Relaxed structures from a DFT study of S on N's site in BN (P63/mmc)

They can include metastable forms and reference structures, such as a clean host or a free molecule. Learned potentials proposed many of the starting structures, and made any amorphous part.

A periodic cell (B48N47S, charge +1), relaxed in r2SCAN+rVV10:
96
Lattice="3.7508 -6.4965 6.5286 -7.5016 0 6.5286 -5.001 -8.662 0" pbc="T T T"
B -3.75 -9.385 1.605
N -6.252 -7.94 1.588
N -3.75 -7.94 1.605
B -5.001 -7.218 1.588
B -2.499 -7.219 1.623
N -5.001 -5.775 1.597
N -2.499 -5.775 1.61
B -3.75 -5.053 1.592
B -1.248 -5.054 1.632
N -3.751 -3.61 1.59
N -1.249 -3.611 1.598
B -2.5 -2.888 1.581
B 0.001 -2.889 1.614
N -2.501 -1.444 1.578
N 0 -1.445 1.595
B -1.25 -0.723 1.579
B -7.525 -10.121 4.724
B -3.748 -3.578 4.728
N -2.498 -2.887 4.724
N -4.997 -11.551 4.822
N -2.489 -11.565 4.847
B -4.997 -10.123 4.818
B -2.464 -10.138 4.811
N -8.761 -9.383 4.756
N -6.267 -9.412 4.778
N -3.723 -9.422 4.827
N -1.232 -9.391 4.834
B -1.201 -7.951 4.826
B -8.795 -7.944 4.769
N -7.546 -7.213 4.79
N -2.451 -7.219 4.833
B -7.523 -5.761 4.827
B -2.481 -5.766 4.824
N -1.245 -5.05 4.83
N -6.276 -5.011 4.8
N -3.732 -5.022 4.779
B -6.268 -3.565 4.787
B -1.247 -3.608 4.79
N -5.004 -2.874 4.766
B -5.012 -1.435 4.8
B -3.743 -12.275 4.861
B -6.407 -8.023 4.942
N 0.021 -7.215 4.877
B 0.01 -5.773 4.878
B -5.005 -5.595 4.945
N 1.251 -5.049 4.907
B -3.59 -8.031 4.981
S -5.008 -7.211 5.736
B -3.752 -13.715 8.118
N -3.752 -12.27 8.138
B -2.501 -11.549 8.144
B -0.001 -7.219 8.128
N -0.002 -5.775 8.125
N -6.252 -12.271 8.153
B -7.501 -11.549 8.178
B -5.002 -11.549 8.167
N -10.001 -10.106 8.155
N -7.501 -10.105 8.2
N -5.001 -10.104 8.238
N -2.502 -10.105 8.187
B -8.751 -9.384 8.187
B -1.25 -9.384 8.159
N -8.75 -7.94 8.2
N -1.252 -7.94 8.174
N -7.5 -5.776 8.241
N -2.502 -5.775 8.232
B -1.251 -5.053 8.161
N -6.25 -3.611 8.196
N -3.751 -3.61 8.201
B -5 -2.887 8.187
B -6.253 -9.386 8.287
B -3.749 -9.385 8.28
B -7.502 -7.219 8.289
B -2.498 -7.219 8.274
B -6.251 -5.051 8.289
B -3.75 -5.05 8.287
N -6.254 -7.943 8.39
N -3.747 -7.942 8.381
B -5 -7.219 8.433
N -5.001 -5.771 8.391
B -7.513 -14.436 11.411
N -8.754 -13.716 11.448
N -6.269 -13.713 11.36
B -8.742 -12.28 11.412
B -6.256 -12.272 11.387
N -7.497 -11.551 11.409
N -5.006 -11.544 11.382
B -7.487 -10.112 11.405
B -5.002 -10.098 11.408
N -6.245 -9.381 11.433
N -3.76 -9.365 11.389
B -6.236 -7.939 11.441
B -3.754 -7.926 11.428
N -2.503 -7.213 11.405
N -4.998 -7.21 11.469
B -5.002 -5.77 11.457

A periodic cell (B48N47S, charge -1), relaxed in r2SCAN+rVV10:
96
Lattice="3.7508 -6.4965 6.5286 -7.5016 0 6.5286 -5.001 -8.662 0" pbc="T T T"
N -6.254 -7.94 1.535
N -3.751 -7.942 1.533
N -4.999 -5.772 1.545
B -3.75 -9.382 1.567
B -5.001 -7.217 1.567
B -2.503 -7.222 1.591
N -2.498 -5.777 1.572
B -3.749 -5.055 1.568
B -1.245 -5.058 1.614
N -3.749 -3.609 1.583
N -1.247 -3.612 1.584
B -2.498 -2.889 1.575
B 0.001 -2.884 1.601
N -2.501 -1.445 1.568
N -0.001 -1.441 1.555
B -1.251 -0.718 1.553
N -6.228 -9.397 4.731
N -3.746 -9.396 4.741
N -4.982 -11.564 4.816
N -2.487 -11.554 4.847
B -7.477 -10.111 4.76
B -4.986 -10.121 4.766
B -2.497 -10.106 4.8
N -8.732 -9.388 4.801
N -1.241 -9.385 4.835
B -8.729 -7.94 4.798
B -6.217 -7.936 4.839
B -3.762 -7.932 4.837
B -1.245 -7.938 4.817
N -7.488 -7.211 4.755
N -2.486 -7.212 4.752
B -7.499 -5.774 4.803
B -2.476 -5.777 4.783
N -6.249 -5.064 4.777
N -3.724 -5.062 4.753
N -1.226 -5.055 4.833
B -6.238 -3.625 4.822
B -3.734 -3.623 4.772
B -1.23 -3.617 4.807
N -4.986 -2.895 4.816
N -2.482 -2.897 4.767
B -4.98 -1.451 4.845
B -3.735 -12.28 4.862
N 0.012 -7.221 4.884
B -4.985 -5.798 4.86
B 0.017 -5.779 4.882
N 1.268 -5.06 4.914
S -4.997 -7.224 6.079
B -3.751 -13.713 8.1
N -3.753 -12.269 8.118
B -2.498 -11.551 8.134
N -10.002 -10.107 8.133
B 0.001 -7.217 8.141
N -0.004 -5.772 8.126
N -6.25 -12.271 8.166
B -7.502 -11.549 8.2
B -5.001 -11.541 8.169
N -7.506 -10.109 8.228
N -2.496 -10.11 8.213
B -8.753 -9.383 8.185
B -1.248 -9.385 8.181
N -8.756 -7.941 8.195
N -1.243 -7.941 8.218
B -5 -7.221 8.24
N -7.498 -5.778 8.235
B -1.258 -5.056 8.173
N -6.255 -3.606 8.204
N -3.751 -3.604 8.231
B -5.003 -2.887 8.19
N -5 -10.099 8.257
B -6.26 -9.38 8.319
B -3.74 -9.38 8.321
B -7.501 -7.228 8.303
B -2.499 -7.229 8.324
N -2.506 -5.779 8.26
B -6.243 -5.05 8.305
B -3.76 -5.048 8.321
N -6.273 -7.954 8.441
N -5.001 -5.752 8.439
N -3.729 -7.953 8.459
B -7.483 -14.444 11.427
N -8.734 -13.721 11.449
N -6.235 -13.718 11.382
B -8.74 -12.277 11.418
B -6.243 -12.274 11.4
N -7.493 -11.55 11.417
N -5 -11.548 11.389
B -7.495 -10.105 11.413
B -4.991 -10.108 11.421
N -6.241 -9.387 11.444
N -3.736 -9.392 11.413
B -6.239 -7.943 11.438
B -3.736 -7.948 11.434
N -2.482 -7.226 11.429
N -4.986 -7.224 11.474
B -4.984 -5.782 11.453

A periodic cell (B48N47S, atomic moments summing to 0.4 μB), relaxed in r2SCAN+rVV10:
96
Lattice="3.7508 -6.4965 6.5286 -7.5016 0 6.5286 -5.001 -8.662 0" pbc="T T T"
B -3.75 -9.383 1.585
N -6.253 -7.94 1.554
N -3.749 -7.941 1.564
B -5.001 -7.218 1.57
B -2.5 -7.22 1.605
N -5 -5.774 1.561
N -2.497 -5.776 1.588
B -3.749 -5.054 1.575
B -1.246 -5.056 1.625
N -3.75 -3.61 1.583
N -1.248 -3.612 1.591
B -2.499 -2.889 1.576
B 0.002 -2.888 1.608
N -2.501 -1.445 1.571
N 0.001 -1.444 1.573
B -1.25 -0.721 1.564
B -7.513 -10.113 4.739
N -2.492 -2.886 4.739
N -4.994 -11.555 4.819
N -2.494 -11.556 4.85
B -4.994 -10.119 4.798
B -2.484 -10.121 4.812
N -8.758 -9.38 4.773
N -6.254 -9.409 4.755
N -3.737 -9.405 4.795
N -1.242 -9.384 4.841
B -8.771 -7.935 4.783
B -1.224 -7.94 4.83
N -7.526 -7.205 4.776
N -2.469 -7.211 4.804
B -7.52 -5.76 4.821
B -2.482 -5.767 4.815
N -6.27 -5.034 4.797
N -3.726 -5.028 4.774
N -1.239 -5.048 4.834
B -6.261 -3.591 4.808
B -3.746 -3.587 4.75
B -1.241 -3.61 4.799
N -5.005 -2.877 4.788
B -5.006 -1.436 4.821
B -3.745 -12.275 4.865
B -6.342 -7.993 4.909
B -3.66 -7.987 4.936
N 0.013 -7.213 4.887
B 0.009 -5.771 4.885
B -4.996 -5.663 4.93
N 1.256 -5.051 4.915
S -5.023 -7.217 5.903
B -3.751 -13.714 8.104
N -3.752 -12.269 8.119
B -2.499 -11.55 8.131
N -10.001 -10.106 8.145
B 0 -7.219 8.13
N -0.003 -5.775 8.121
N -6.252 -12.271 8.156
B -7.502 -11.549 8.188
B -5.001 -11.546 8.164
N -7.501 -10.106 8.215
N -5.001 -10.102 8.248
N -2.499 -10.107 8.191
B -8.752 -9.385 8.187
B -1.249 -9.384 8.163
N -8.752 -7.942 8.2
N -1.25 -7.941 8.188
N -7.497 -5.778 8.246
N -2.504 -5.777 8.246
B -1.253 -5.054 8.163
N -6.251 -3.608 8.202
N -3.75 -3.609 8.217
B -5 -2.887 8.188
B -6.255 -9.382 8.309
B -3.745 -9.383 8.299
B -7.502 -7.223 8.304
B -2.499 -7.223 8.297
B -3.754 -5.051 8.309
B -6.247 -5.049 8.305
N -6.262 -7.947 8.438
N -3.738 -7.948 8.431
B -5 -7.219 8.395
N -5.001 -5.762 8.438
B -7.504 -14.434 11.422
N -6.259 -13.71 11.37
B -8.748 -12.274 11.419
B -6.257 -12.266 11.396
N -7.503 -11.546 11.417
N -5.012 -11.54 11.387
B -7.497 -10.104 11.415
B -5.004 -10.098 11.419
N -6.25 -9.38 11.446
N -3.754 -9.375 11.404
B -6.243 -7.937 11.449
B -3.752 -7.934 11.439
N -2.502 -7.213 11.42
N -8.75 -13.714 11.454
N -4.997 -7.213 11.48
B -4.998 -5.773 11.463

A periodic cell (B100N99S, charge +1), relaxed in r2SCAN+rVV10:
200
Lattice="12.5026 0 0 6.2513 10.8276 0 0 0 13.0573" pbc="T T T"
N 1.25 0.722 1.643
N 3.75 0.722 1.625
N 6.251 0.722 1.612
N 8.751 0.722 1.616
N 11.252 0.722 1.637
B 2.501 1.444 1.627
B 5.001 1.444 1.614
B 7.5 1.444 1.609
B 10.001 1.444 1.62
B 12.502 1.444 1.629
N 2.5 2.888 1.632
N 5.001 2.888 1.621
N 7.501 2.888 1.618
N 10.002 2.888 1.628
N 12.502 2.888 1.64
B 3.751 3.61 1.616
B 6.251 3.61 1.614
B 8.75 3.61 1.615
B 11.251 3.61 1.622
B 13.753 3.61 1.622
N 3.751 5.053 1.615
N 6.251 5.053 1.618
N 8.751 5.053 1.619
N 11.252 5.053 1.619
N 13.752 5.053 1.617
B 5.001 5.774 1.61
B 7.501 5.775 1.613
B 10.001 5.775 1.61
B 12.502 5.776 1.607
B 15.003 5.775 1.605
N 5.001 7.218 1.613
N 7.501 7.218 1.618
N 10.002 7.219 1.612
N 12.502 7.219 1.605
N 15.003 7.218 1.604
B 6.251 7.939 1.614
B 8.751 7.94 1.612
B 11.252 7.941 1.604
B 13.752 7.94 1.598
B 16.253 7.939 1.603
N 6.251 9.384 1.629
N 8.751 9.384 1.624
N 11.252 9.384 1.61
N 13.752 9.384 1.603
N 16.253 9.384 1.613
B 7.501 10.105 1.625
B 10.002 10.106 1.614
B 12.502 10.106 1.603
B 15.002 10.105 1.604
B 17.503 10.105 1.619
B 3.792 0.715 4.808
B 6.251 0.72 4.838
B 8.71 0.715 4.784
N 2.542 1.447 4.825
N 5.014 1.449 4.836
N 7.488 1.449 4.825
N 9.959 1.447 4.805
B 2.521 2.903 4.839
B 9.981 2.903 4.833
N 3.756 3.616 4.847
N 8.746 3.616 4.848
N 11.23 3.65 4.812
N 13.773 3.649 4.813
B 3.754 5.062 4.839
B 11.24 5.098 4.792
B 13.764 5.097 4.782
N 9.993 5.789 4.825
N 12.502 5.791 4.799
N 15.01 5.788 4.808
B 4.997 7.215 4.834
B 7.505 7.215 4.85
B 10.007 7.225 4.837
B 12.502 7.232 4.829
B 14.998 7.225 4.814
N 6.251 7.937 4.841
N 8.757 7.931 4.832
N 11.253 7.945 4.846
N 13.751 7.945 4.829
N 16.248 7.932 4.801
B 6.251 9.364 4.835
B 8.781 9.357 4.806
B 11.261 9.382 4.843
B 13.744 9.383 4.826
B 16.224 9.357 4.775
N 7.523 10.072 4.826
N 10.014 10.102 4.821
N 12.502 10.108 4.846
N 14.991 10.103 4.79
N 17.482 10.073 4.805
B 5.008 2.891 4.854
B 7.494 2.892 4.851
N 6.251 3.614 4.874
B 6.251 5.056 4.874
B 8.747 5.062 4.85
N 5.002 5.777 4.859
N 7.5 5.777 4.871
B 1.409 0.633 4.982
B 11.093 0.634 4.966
B 12.501 3.075 4.971
S 12.499 1.447 5.754
N 3.749 0.722 8.229
N 6.251 0.723 8.159
N 8.753 0.722 8.226
B 5.001 1.444 8.186
B 7.501 1.444 8.185
N 5 2.888 8.171
N 7.502 2.888 8.172
B 3.75 3.609 8.203
B 6.251 3.61 8.163
B 8.752 3.609 8.206
N 3.75 5.052 8.166
N 6.251 5.053 8.151
N 8.752 5.052 8.171
N 11.253 5.052 8.228
N 13.752 5.052 8.225
B 5.001 5.775 8.159
B 7.501 5.775 8.162
B 10.002 5.775 8.186
B 12.502 5.775 8.209
B 15.003 5.774 8.18
N 5.001 7.22 8.165
N 7.501 7.219 8.169
N 10.002 7.218 8.159
N 12.503 7.218 8.158
N 15.004 7.218 8.151
B 6.251 7.941 8.203
B 8.751 7.94 8.185
B 11.252 7.94 8.162
B 13.753 7.94 8.158
B 16.253 7.94 8.179
N 8.751 9.385 8.229
N 11.252 9.384 8.161
N 13.753 9.384 8.157
N 16.254 9.385 8.223
B 10.003 10.105 8.213
B 12.502 10.106 8.161
B 15.002 10.105 8.207
B 2.503 1.443 8.331
B 9.999 1.443 8.331
N 2.499 2.887 8.278
N 10.004 2.887 8.28
B 11.252 3.612 8.332
B 13.753 3.612 8.33
N 6.251 9.386 8.277
B 7.503 10.104 8.331
B 17.501 10.104 8.329
N 1.253 0.72 8.437
N 11.249 0.72 8.437
N 12.503 2.891 8.438
B 12.502 1.444 8.488
B 6.251 0.722 11.44
N 5.001 1.444 11.447
N 7.501 1.444 11.446
B 5.001 2.888 11.446
B 7.501 2.888 11.446
N 6.251 3.609 11.438
B 3.751 5.053 11.444
B 6.251 5.053 11.436
B 8.752 5.053 11.446
N 5.001 5.775 11.436
N 7.501 5.775 11.438
N 10.002 5.775 11.447
N 15.003 5.775 11.444
B 5.001 7.218 11.444
B 7.502 7.218 11.446
B 10.002 7.219 11.44
B 12.502 7.219 11.436
B 15.003 7.219 11.437
N 8.752 7.94 11.447
N 11.252 7.94 11.434
N 13.753 7.94 11.432
N 16.253 7.94 11.443
B 11.252 9.384 11.438
B 13.753 9.384 11.436
N 12.502 10.106 11.434
B 1.251 0.722 11.499
B 3.751 0.722 11.463
B 8.751 0.722 11.461
B 11.251 0.722 11.498
N 2.501 1.444 11.487
N 10.001 1.444 11.486
N 12.502 1.444 11.513
B 2.501 2.888 11.478
B 10.001 2.888 11.478
B 12.502 2.888 11.498
N 3.751 3.609 11.455
N 8.751 3.609 11.456
N 11.252 3.61 11.486
N 13.753 3.61 11.485
B 11.252 5.054 11.461
B 13.753 5.054 11.46
N 12.502 5.775 11.45
N 6.251 7.94 11.454
B 6.251 9.383 11.477
B 8.752 9.384 11.462
B 16.253 9.384 11.459
N 7.501 10.105 11.486
N 10.002 10.106 11.454
N 15.003 10.106 11.451
N 17.503 10.105 11.484

A periodic cell (B100N99S, charge -1), relaxed in r2SCAN+rVV10:
200
Lattice="12.5026 0 0 6.2513 10.8276 0 0 0 13.0573" pbc="T T T"
N 1.249 0.723 1.586
N 3.749 0.723 1.599
N 6.248 0.723 1.605
N 8.748 0.723 1.601
N 11.248 0.723 1.587
B 2.495 1.444 1.601
B 4.997 1.445 1.607
B 7.499 1.445 1.607
B 10.002 1.444 1.602
B 12.5 1.445 1.627
N 2.498 2.89 1.598
N 4.998 2.889 1.607
N 7.499 2.889 1.607
N 9.999 2.889 1.597
N 12.5 2.891 1.588
B 3.746 3.61 1.607
B 6.249 3.61 1.611
B 8.751 3.61 1.607
B 11.252 3.609 1.603
B 13.747 3.609 1.603
N 3.748 5.055 1.607
N 6.249 5.055 1.61
N 8.749 5.055 1.606
N 11.25 5.056 1.601
N 13.75 5.056 1.602
B 4.997 5.777 1.612
B 7.499 5.777 1.61
B 10 5.776 1.607
B 12.499 5.776 1.606
B 14.999 5.776 1.609
N 4.998 7.22 1.607
N 7.499 7.221 1.605
N 10 7.221 1.605
N 12.5 7.221 1.605
N 15 7.221 1.607
B 6.248 7.945 1.606
B 8.749 7.943 1.606
B 11.25 7.942 1.607
B 13.749 7.942 1.608
B 16.25 7.943 1.608
N 6.249 9.386 1.596
N 8.75 9.386 1.599
N 11.25 9.386 1.603
N 13.75 9.386 1.605
N 16.25 9.386 1.601
B 7.498 10.111 1.601
B 9.999 10.108 1.603
B 12.5 10.107 1.607
B 15.001 10.108 1.604
B 17.501 10.111 1.602
B 3.748 0.726 4.794
B 6.261 0.722 4.841
B 8.774 0.726 4.79
N 5.008 1.443 4.829
N 7.513 1.443 4.827
N 2.506 1.452 4.754
N 10.015 1.453 4.75
B 2.517 2.888 4.785
B 5.011 2.886 4.843
B 7.51 2.886 4.842
B 10.005 2.889 4.783
N 3.768 3.611 4.829
N 8.753 3.611 4.828
N 11.254 3.598 4.758
N 13.77 3.598 4.758
B 3.762 5.05 4.843
B 8.759 5.05 4.843
B 11.262 5.037 4.796
B 13.762 5.037 4.795
N 10.011 5.769 4.828
N 12.512 5.768 4.821
N 15.013 5.769 4.829
B 5.012 7.213 4.841
B 7.51 7.214 4.841
B 10.009 7.214 4.841
B 15.015 7.214 4.842
N 6.261 7.927 4.825
N 8.759 7.938 4.826
N 16.266 7.938 4.826
B 6.261 9.373 4.782
B 8.75 9.387 4.793
B 11.257 9.384 4.849
B 13.767 9.384 4.848
B 16.275 9.388 4.79
N 7.5 10.1 4.755
N 10.008 10.105 4.817
N 15.017 10.105 4.814
N 17.525 10.099 4.752
B 1.228 0.736 4.857
B 11.293 0.736 4.855
B 12.512 2.851 4.862
N 6.261 3.607 4.864
B 6.261 5.05 4.869
N 5.011 5.771 4.864
N 7.51 5.771 4.865
B 12.512 7.211 4.85
N 11.261 7.937 4.857
N 13.764 7.937 4.855
N 12.512 10.104 4.855
S 12.508 1.441 6.117
B 6.247 3.61 8.142
N 6.247 5.055 8.134
B 4.996 5.777 8.148
B 7.498 5.777 8.141
N 6.247 0.723 8.153
B 4.996 1.444 8.182
B 7.498 1.444 8.178
N 4.996 2.889 8.164
N 7.499 2.889 8.158
B 3.74 3.607 8.198
B 8.755 3.607 8.188
N 3.745 5.054 8.171
N 8.749 5.054 8.157
B 9.999 5.777 8.178
B 12.499 5.778 8.225
B 14.997 5.777 8.192
N 4.997 7.222 8.17
N 7.497 7.222 8.162
N 9.998 7.221 8.154
N 12.499 7.222 8.164
N 14.999 7.221 8.166
B 8.748 7.944 8.181
B 11.248 7.942 8.156
B 13.749 7.942 8.161
B 16.248 7.944 8.191
B 6.247 7.95 8.196
N 11.25 9.385 8.16
N 13.748 9.385 8.164
B 10 10.107 8.222
B 12.498 10.107 8.155
B 14.998 10.106 8.223
N 3.752 0.722 8.256
N 8.743 0.722 8.251
B 12.5 1.445 8.285
N 2.493 2.888 8.293
N 10.002 2.887 8.283
N 11.248 5.061 8.252
N 13.75 5.06 8.261
N 6.247 9.39 8.291
N 8.752 9.383 8.255
N 16.246 9.383 8.259
B 2.497 1.437 8.36
B 9.998 1.437 8.351
B 11.256 3.616 8.352
B 13.74 3.615 8.358
B 7.505 10.112 8.358
B 17.492 10.113 8.356
N 1.269 0.711 8.493
N 11.226 0.712 8.486
N 12.498 2.914 8.486
B 6.26 0.721 11.433
N 5.009 1.441 11.44
N 7.51 1.442 11.44
B 5.01 2.885 11.44
B 7.51 2.885 11.439
N 6.26 3.607 11.43
B 3.76 5.05 11.445
B 6.26 5.05 11.43
B 8.76 5.05 11.44
N 5.01 5.772 11.434
N 7.509 5.772 11.43
N 10.009 5.773 11.442
N 15.012 5.772 11.448
B 5.01 7.216 11.443
B 7.51 7.216 11.44
B 10.01 7.216 11.434
B 12.511 7.215 11.434
B 15.012 7.216 11.439
N 8.76 7.938 11.44
N 11.26 7.938 11.427
N 13.761 7.938 11.431
N 16.262 7.937 11.446
B 11.26 9.382 11.43
B 13.762 9.382 11.432
N 10.011 10.104 11.445
N 12.511 10.104 11.426
N 15.011 10.103 11.449
B 1.257 0.721 11.486
B 3.757 0.721 11.455
B 8.762 0.72 11.455
B 11.262 0.72 11.486
N 2.509 1.443 11.484
N 10.009 1.442 11.485
N 12.511 1.442 11.507
B 2.508 2.886 11.477
B 10.011 2.885 11.476
B 12.511 2.883 11.488
N 3.76 3.607 11.454
N 8.759 3.608 11.45
N 11.259 3.608 11.486
N 13.762 3.608 11.487
B 11.26 5.049 11.459
B 13.762 5.05 11.462
N 12.511 5.772 11.453
N 6.26 7.936 11.452
B 6.26 9.382 11.475
B 8.759 9.383 11.454
B 16.263 9.382 11.46
N 7.51 10.102 11.483
N 17.512 10.102 11.484

A periodic cell (B100N99S, atomic moments summing to 0.4 μB), relaxed in r2SCAN+rVV10:
200
Lattice="12.5026 0 0 6.2513 10.8276 0 0 0 13.0573" pbc="T T T"
N 1.251 0.722 1.601
N 3.751 0.722 1.609
N 6.251 0.722 1.606
N 8.751 0.722 1.604
N 11.251 0.722 1.597
B 2.499 1.443 1.607
B 5.001 1.444 1.608
B 7.501 1.444 1.605
B 10.003 1.443 1.602
B 12.502 1.444 1.611
N 2.5 2.888 1.609
N 5.001 2.888 1.611
N 7.501 2.888 1.61
N 10.002 2.888 1.605
N 12.502 2.888 1.6
B 3.75 3.609 1.609
B 6.251 3.609 1.611
B 8.752 3.609 1.607
B 11.253 3.608 1.604
B 13.752 3.609 1.606
N 3.751 5.053 1.609
N 6.251 5.053 1.612
N 8.752 5.053 1.609
N 11.252 5.053 1.607
N 13.753 5.054 1.607
B 5.001 5.775 1.61
B 7.501 5.775 1.61
B 10.002 5.775 1.607
B 12.502 5.775 1.604
B 15.003 5.775 1.606
N 5.001 7.218 1.608
N 7.502 7.218 1.609
N 10.002 7.219 1.607
N 12.502 7.219 1.604
N 15.003 7.219 1.605
B 6.251 7.941 1.607
B 8.752 7.94 1.608
B 11.252 7.94 1.605
B 13.752 7.94 1.603
B 16.253 7.94 1.604
N 6.251 9.384 1.605
N 8.752 9.384 1.609
N 11.252 9.384 1.606
N 13.752 9.384 1.603
N 16.253 9.384 1.604
B 7.501 10.107 1.606
B 10.002 10.106 1.607
B 12.502 10.106 1.603
B 15.003 10.106 1.601
B 17.503 10.107 1.602
B 3.769 0.724 4.802
B 6.252 0.724 4.839
B 8.735 0.725 4.788
N 5.008 1.449 4.833
N 7.495 1.449 4.825
N 2.523 1.454 4.8
N 9.979 1.455 4.784
B 2.515 2.899 4.824
B 5.006 2.893 4.849
B 7.497 2.893 4.846
B 9.986 2.9 4.818
N 3.759 3.617 4.842
N 8.743 3.618 4.84
N 11.234 3.631 4.796
N 13.77 3.629 4.796
B 3.755 5.059 4.844
B 8.747 5.059 4.847
B 11.244 5.073 4.796
B 13.761 5.073 4.793
N 9.997 5.784 4.828
N 12.503 5.783 4.812
N 15.008 5.783 4.822
B 5.001 7.216 4.841
B 7.502 7.216 4.846
B 10.004 7.223 4.839
B 12.503 7.225 4.841
B 15.002 7.223 4.831
N 6.252 7.933 4.837
N 8.754 7.937 4.829
N 13.753 7.944 4.844
N 16.252 7.937 4.817
B 6.251 9.369 4.817
B 8.762 9.372 4.801
B 11.255 9.386 4.847
B 13.751 9.386 4.838
B 16.244 9.373 4.784
N 7.508 10.085 4.799
N 10.007 10.107 4.82
N 15 10.107 4.803
N 17.499 10.086 4.783
B 1.335 0.675 4.947
B 11.171 0.678 4.928
B 12.501 2.989 4.943
N 6.251 3.614 4.869
B 6.252 5.056 4.872
N 5.003 5.777 4.864
N 7.5 5.777 4.868
N 11.253 7.944 4.852
N 12.503 10.109 4.851
S 12.499 1.446 5.941
B 6.251 3.608 8.148
N 6.251 5.052 8.139
B 7.502 5.774 8.147
N 3.751 0.721 8.239
N 6.251 0.721 8.152
N 8.751 0.721 8.237
B 5 1.442 8.18
B 7.502 1.442 8.177
N 4.999 2.886 8.164
N 7.503 2.886 8.161
B 3.748 3.607 8.2
B 8.755 3.606 8.194
N 3.75 5.051 8.168
N 8.753 5.051 8.159
N 11.253 5.053 8.238
N 13.753 5.053 8.243
B 5.001 5.774 8.152
B 10.003 5.774 8.178
B 12.503 5.775 8.217
B 15.002 5.773 8.185
N 5.002 7.219 8.167
N 7.501 7.219 8.163
N 10.002 7.218 8.153
N 12.503 7.218 8.161
N 15.003 7.218 8.159
B 6.251 7.943 8.199
B 8.752 7.94 8.18
B 11.252 7.939 8.157
B 13.753 7.939 8.16
B 16.253 7.94 8.184
N 8.752 9.383 8.239
N 11.252 9.383 8.159
N 13.753 9.383 8.16
N 16.253 9.383 8.241
B 10.003 10.105 8.215
B 12.503 10.105 8.157
B 15.003 10.104 8.215
B 2.502 1.439 8.35
B 10.001 1.439 8.347
N 2.497 2.885 8.291
N 10.005 2.885 8.286
B 11.255 3.612 8.348
N 6.251 9.387 8.29
B 7.506 10.106 8.349
B 17.499 10.106 8.349
B 13.75 3.612 8.351
N 1.261 0.715 8.479
N 11.241 0.715 8.479
B 12.502 1.443 8.453
N 12.502 2.899 8.48
B 6.255 0.723 11.431
N 5.005 1.445 11.44
N 7.505 1.444 11.435
B 5.005 2.889 11.439
B 7.506 2.889 11.436
N 6.255 3.61 11.428
N 8.755 3.61 11.446
B 3.755 5.054 11.441
B 6.256 5.054 11.429
B 8.756 5.054 11.438
N 5.005 5.776 11.431
N 7.506 5.776 11.43
N 10.007 5.775 11.44
N 12.507 5.776 11.448
N 15.007 5.776 11.442
B 5.006 7.219 11.44
B 7.506 7.219 11.44
B 10.007 7.219 11.434
B 12.507 7.219 11.432
B 15.008 7.219 11.434
N 8.756 7.941 11.441
N 11.257 7.941 11.428
N 13.757 7.941 11.427
N 16.258 7.941 11.441
B 11.257 9.385 11.431
B 13.757 9.385 11.429
N 10.006 10.106 11.448
N 12.507 10.107 11.426
N 15.007 10.107 11.444
B 1.254 0.723 11.496
B 3.755 0.723 11.458
B 8.756 0.723 11.452
B 11.257 0.723 11.495
N 2.506 1.445 11.487
N 10.005 1.445 11.482
N 12.507 1.444 11.514
B 2.505 2.889 11.477
B 10.006 2.888 11.474
B 12.507 2.888 11.496
N 3.755 3.61 11.452
N 11.256 3.61 11.485
N 13.757 3.61 11.486
B 11.257 5.053 11.457
B 13.757 5.053 11.459
N 6.256 7.941 11.451
B 6.256 9.385 11.476
B 8.756 9.385 11.459
B 16.258 9.385 11.456
N 7.506 10.106 11.486
N 17.508 10.106 11.484

A periodic cell (B48N47S, charge +1), relaxed in HSE06:
96
Lattice="3.7508 -6.4965 6.5286 -7.5016 0 6.5286 -5.001 -8.662 0" pbc="T T T"
B -3.75 -9.385 1.606
N -6.252 -7.94 1.594
N -3.751 -7.94 1.608
B -5.001 -7.219 1.591
B -2.5 -7.218 1.623
N -5.002 -5.775 1.603
N -2.5 -5.775 1.613
B -3.75 -5.053 1.598
B -1.249 -5.053 1.631
N -3.751 -3.61 1.597
N -1.249 -3.611 1.603
B -2.5 -2.888 1.589
B 0.001 -2.888 1.615
N -2.501 -1.444 1.586
N 0.001 -1.444 1.599
B -1.25 -0.722 1.586
N -4.997 -11.551 4.832
B -7.529 -10.124 4.752
B -4.996 -10.125 4.822
B -2.46 -10.145 4.822
N -8.763 -9.382 4.779
N -6.271 -9.416 4.788
N -3.717 -9.427 4.823
N -1.231 -9.392 4.843
B -1.195 -7.951 4.834
B -8.802 -7.943 4.791
N -7.552 -7.216 4.804
N -2.445 -7.221 4.829
B -7.524 -5.759 4.837
B -2.48 -5.765 4.831
N -1.245 -5.05 4.84
N -6.278 -5.004 4.814
N -3.731 -5.014 4.796
B -6.271 -3.559 4.806
B -3.747 -3.573 4.758
B -1.248 -3.608 4.808
N -5.005 -2.873 4.789
N -2.499 -2.885 4.754
B -5.013 -1.433 4.816
B -3.743 -12.276 4.866
N -2.486 -11.568 4.855
B -6.421 -8.031 4.936
N 0.025 -7.216 4.879
B 0.01 -5.774 4.879
B -5.006 -5.577 4.944
N 1.251 -5.05 4.904
B -3.576 -8.04 4.955
S -5.002 -7.215 5.669
B -3.752 -13.715 8.123
N -3.752 -12.271 8.14
B -2.501 -11.549 8.145
B 0 -7.218 8.132
N -0.001 -5.775 8.131
N -6.252 -12.271 8.154
B -7.501 -11.55 8.176
B -5.002 -11.549 8.165
N -10.001 -10.106 8.154
N -7.501 -10.105 8.193
N -5.001 -10.104 8.223
N -2.501 -10.105 8.181
B -8.751 -9.385 8.181
B -1.25 -9.384 8.159
N -8.751 -7.94 8.192
N -1.252 -7.94 8.17
N -7.5 -5.776 8.225
N -2.502 -5.776 8.218
B -1.251 -5.053 8.161
N -6.25 -3.61 8.188
N -3.751 -3.61 8.194
B -5 -2.887 8.181
B -6.253 -9.385 8.268
B -3.749 -9.385 8.261
N -3.748 -7.942 8.35
B -7.503 -7.219 8.268
B -2.498 -7.219 8.257
B -6.251 -5.051 8.268
B -3.75 -5.051 8.268
N -6.254 -7.942 8.357
B -5 -7.218 8.39
N -5.001 -5.772 8.358
B -7.516 -14.436 11.413
N -8.755 -13.717 11.444
N -6.273 -13.712 11.372
B -8.74 -12.282 11.416
B -6.257 -12.271 11.396
N -7.496 -11.551 11.415
N -5.005 -11.544 11.39
B -7.486 -10.112 11.409
B -5.002 -10.097 11.411
N -6.245 -9.382 11.432
N -3.762 -9.362 11.394
B -6.234 -7.94 11.436
B -3.755 -7.923 11.425
N -2.503 -7.213 11.408
B -5.002 -5.771 11.449
N -4.998 -7.21 11.459
